Relaxed structures: TaNi2Al3

One point defect at a time was put into TaNi2Al3: Ni vacancy; Al interstitial. The perfect cell has 24 atoms. Its lattice was held, and the atoms relaxed.

TaNi2Al3 (P4/mmm), relaxed in r2SCAN+rVV10:
{"group": "P4/mmm", "cell": {"a": 2.856, "c": 9.711}, "sites": [["Al", "1d", 0.5, 0.5, 0.5], ["Al", "2h", 0.5, 0.5, 0.2071], ["Ni", "2g", 0, 0, 0.3516], ["Ta", "1a", 0, 0, 0]]}

A neutral Ni vacancy in TaNi2Al3 (P4/mmm), 24-atom cell, relaxed in r2SCAN:
{"group": "I4mm", "cell": {"a": 5.723, "c": 19.476}, "sites": [["Al", "8c", 0.2441, 0.2441, 0.1055], ["Al", "8c", 0.2449, 0.2449, 0.2483], ["Al", "8c", 0.2485, 0.2485, 0.8964], ["Ni", "2a", 0, 0, 0.3273], ["Ni", "2a", 0, 0, 0.6761], ["Ni", "2a", 0, 0, 0.8224], ["Ni", "4b", 0, 0.5, 0.1752], ["Ni", "4b", 0, 0.5, 0.3213], ["Ta", "2a", 0, 0, 0.4998], ["Ta", "2a", 0, 0, 0.999], ["Ta", "4b", 0, 0.5, 0.0027]]}

A neutral Ni vacancy in TaNi2Al3 (P4/mmm), 24-atom cell, relaxed in PBEsol:
{"group": "I4mm", "cell": {"a": 5.706, "c": 19.483}, "sites": [["Al", "8c", 0.2439, 0.2439, 0.1051], ["Al", "8c", 0.2446, 0.2446, 0.2482], ["Al", "8c", 0.2482, 0.2482, 0.8969], ["Ni", "2a", 0, 0, 0.3275], ["Ni", "2a", 0, 0, 0.6759], ["Ni", "2a", 0, 0, 0.8222], ["Ni", "4b", 0, 0.5, 0.1752], ["Ni", "4b", 0, 0.5, 0.3215], ["Ta", "2a", 0, 0, 0.4999], ["Ta", "2a", 0, 0, 0.9993], ["Ta", "4b", 0, 0.5, 0.0027]]}

A neutral Ni vacancy in TaNi2Al3 (P4/mmm), 24-atom cell, relaxed in r2SCAN+rVV10:
{"group": "I4mm", "cell": {"a": 5.713, "c": 19.422}, "sites": [["Al", "8c", 0.2439, 0.2439, 0.1055], ["Al", "8c", 0.2447, 0.2447, 0.2483], ["Al", "8c", 0.2485, 0.2485, 0.8964], ["Ni", "2a", 0, 0, 0.3273], ["Ni", "2a", 0, 0, 0.676], ["Ni", "2a", 0, 0, 0.8223], ["Ni", "4b", 0, 0.5, 0.1752], ["Ni", "4b", 0, 0.5, 0.3214], ["Ta", "2a", 0, 0, 0.4999], ["Ta", "2a", 0, 0, 0.999], ["Ta", "4b", 0, 0.5, 0.0027]]}
